Relaxed structures: MgAu

In MgAu, every Au atom was replaced by Pd or Ag. Each began in the structure of MgAu, and the atoms and the lattice relaxed within its symmetry.

MgAu (Pm-3m), relaxed in PBE (VASP):
{"group": "Pm-3m", "cell": {"a": 3.303}, "sites": [["Au", "1a", 0, 0, 0], ["Mg", "1b", 0.5, 0.5, 0.5]]}

MgAu (Pm-3m), relaxed in revPBE (ABINIT):
{"group": "Pm-3m", "cell": {"a": 3.333}, "sites": [["Au", "1a", 0, 0, 0], ["Mg", "1b", 0.5, 0.5, 0.5]]}

MgPd (Pm-3m), relaxed in PBE (VASP):
{"group": "Pm-3m", "cell": {"a": 3.188}, "sites": [["Mg", "1b", 0.5, 0.5, 0.5], ["Pd", "1a", 0, 0, 0]]}

MgPd (Pm-3m), relaxed in revPBE (ABINIT):
{"group": "Pm-3m", "cell": {"a": 3.217}, "sites": [["Mg", "1b", 0.5, 0.5, 0.5], ["Pd", "1a", 0, 0, 0]]}

MgAg (Pm-3m), relaxed in PBE (VASP):
{"group": "Pm-3m", "cell": {"a": 3.334}, "sites": [["Ag", "1a", 0, 0, 0], ["Mg", "1b", 0.5, 0.5, 0.5]]}

MgAg (Pm-3m), relaxed in revPBE (ABINIT):
{"group": "Pm-3m", "cell": {"a": 3.371}, "sites": [["Ag", "1a", 0, 0, 0], ["Mg", "1b", 0.5, 0.5, 0.5]]}

MgPd (Pm-3m), held on the lattice of MgAu, relaxed in PBE (VASP):
{"group": "Pm-3m", "cell": {"a": 3.303}, "sites": [["Mg", "1b", 0.5, 0.5, 0.5], ["Pd", "1a", 0, 0, 0]]}

MgPd (Pm-3m), held on the lattice of MgAu, relaxed in revPBE (ABINIT):
{"group": "Pm-3m", "cell": {"a": 3.333}, "sites": [["Mg", "1b", 0.5, 0.5, 0.5], ["Pd", "1a", 0, 0, 0]]}
